Relaxed structures: TiNbGe4

Films of TiNbGe4 with (110) faces were cut to different thicknesses. Each has the bulk's composition, and bare surfaces. Indices refer to the conventional cell of the ordered crystal (F222). The in-plane lattice was held at the bulk's, and all atoms relaxed.

The (110) surface of TiNbGe4 (F222), 4.3 Å film, relaxed in r2SCAN (VASP):
12
Lattice="8.8207 0 0 0 5.0102 0 0 0 16.5857" pbc="T T F"
Ge 5.509 3.272 6.78
Ge 4.012 0.453 6.934
Ge 7.646 1.241 7.161
Ge 1.927 3.758 7.319
Ti 1.437 1.246 7.662
Nb 8.135 3.781 7.768
Nb 3.725 2.437 8.818
Ti 5.847 4.972 8.924
Ge 6.338 2.46 9.267
Ge 3.236 4.978 9.425
Ge 8.422 0.755 9.651
Ge 1.098 2.947 9.806

The (110) surface of TiNbGe4 (F222), 4.3 Å film, relaxed in PBEsol (VASP):
12
Lattice="8.8019 0 0 0 4.9611 0 0 0 16.5857" pbc="T T F"
Ge 5.526 3.198 6.834
Ge 4.008 0.456 6.919
Ge 7.609 1.213 7.182
Ge 1.921 3.694 7.247
Ti 1.412 1.21 7.651
Nb 8.13 3.725 7.776
Nb 3.729 2.432 8.809
Ti 5.813 4.948 8.935
Ge 6.322 2.463 9.339
Ge 3.208 4.945 9.404
Ge 8.409 0.74 9.666
Ge 1.125 2.96 9.752

The (110) surface of TiNbGe4 (F222), 6.5 Å film, relaxed in r2SCAN (VASP):
18
Lattice="8.8207 0 0 0 5.0102 0 0 0 18.7406" pbc="T T F"
Ge 4.242 2.341 6.299
Ge 6.807 4.895 6.26
Ge 8.409 1.254 7.74
Ge 2.615 3.745 7.733
Ge 4.585 0.253 7.798
Ge 6.437 2.836 7.755
Ti 2.067 1.281 8.295
Nb 0.115 3.767 8.293
Nb 4.468 2.476 9.37
Ti 6.569 4.981 9.37
Nb 0.115 1.185 10.448
Ti 2.067 3.67 10.446
Ge 4.585 4.698 10.942
Ge 2.615 1.206 11.008
Ge 6.437 2.116 10.986
Ge 8.409 3.697 11
Ge 4.242 2.611 12.442
Ge 6.807 0.056 12.48

The (110) surface of TiNbGe4 (F222), 8.6 Å film, relaxed in r2SCAN (VASP):
24
Lattice="8.8207 0 0 0 5.0102 0 0 0 20.8955" pbc="T T F"
Ge 4.16 2.745 6.547
Ge 6.877 0.334 6.566
Ti 2.2 1.265 7.354
Nb 8.79 3.767 7.363
Ge 4.565 0.171 7.766
Ge 6.451 2.674 7.763
Ge 2.326 3.789 8.38
Ge 8.747 1.255 8.485
Ti 6.608 4.994 9.445
Nb 4.411 2.504 9.452
Ge 2.214 1.182 10.045
Ge 8.806 3.704 10.056
Ge 4.396 4.991 10.84
Ge 6.624 2.503 10.85
Nb 0 1.18 11.443
Ti 2.198 3.701 11.45
Ge 4.337 2.429 12.411
Ge 6.736 4.905 12.515
Ge 2.041 1.01 13.132
Ge 0.155 3.513 13.13
Ti 6.61 2.419 13.541
Nb 4.379 4.927 13.533
Ge 8.57 0.939 14.348
Ge 2.467 3.35 14.329
